Crystal record: TiCu (Pmma)

This crystal was modelled from TiAu (Pmma) by replacing Au by Cu.

How was it computed?
The geometry is from PBE (VASP, 500 eV cutoff) under symmetry constraints. Single-point runs followed with LAK (VASP). Values from the machine-learned potential MACE-MPA-0 follow a separate relaxation.

Computing times, on virtual CPUs of a shared server
Method | k-points | One run
PBE (VASP) | 8×13×8 | 3.9 min on 1 CPU
LAK (VASP) | 8×13×8 | 8.9 min on 2 CPUs
MACE-MPA-0 | n/a | under 1 s on 1 CPU
One run is the wall time to compute the 4-atom cell from scratch, at fixed geometry with those k-points, plus any analysis of its bands, orbitals and charges, which differs between methods.

The plasma energy is the unscreened one, from the bands' slopes on the Fermi surface, which was sampled on a fine grid of its own, and not on the k-mesh. It is not the plasmon's energy, which is shifted by transitions between bands. Among metals that have been measured, Drude fits to optical data mostly come within 10% of such values for simple and noble metals. They are up to about 40% lower for transition metals and their compounds, and lower still for strongly correlated ones. The mean over directions is a root mean square. Bulk TiCu was computed with parallel spins. At its relaxed geometry under PBE, the lower of two antiparallel starts ends within 15 meV per magnetic atom, so the true order is left open.

Where are the atoms?
The crystal is orthorhombic (Pmma). Its primitive cell in extended XYZ format, in Å:
4
Lattice="4.424 0 0 0 2.7509 0 0 0 4.7254" pbc="T T T"
Ti 1.106 0 3.789
Ti 3.318 0 0.937
Cu 1.106 1.375 1.532
Cu 3.318 1.375 3.193

What does the calculation predict?
Property | PBE | MACE-MPA-0 | LAK
Formation energy (eV/atom) | −0.066 | −0.073 | n/a
Spin moment per atom (μB) | 0.19 | n/a | 0.45
Volume per atom (Å³) | 14.38 | 14.41 | n/a
Drude plasma energy (mean over directions), in eV | 4.40 | n/a | n/a

It has no band gap in PBE, and the states at the Fermi level are mainly Ti d. PBEsol in the program GPAW disagrees on the spin moment per atom, giving 0.00 μB. The force field EAM has no result, as it relaxes the crystal to another structure.

What is known of its stability?
At 0 K, PBE finds it unstable against strain.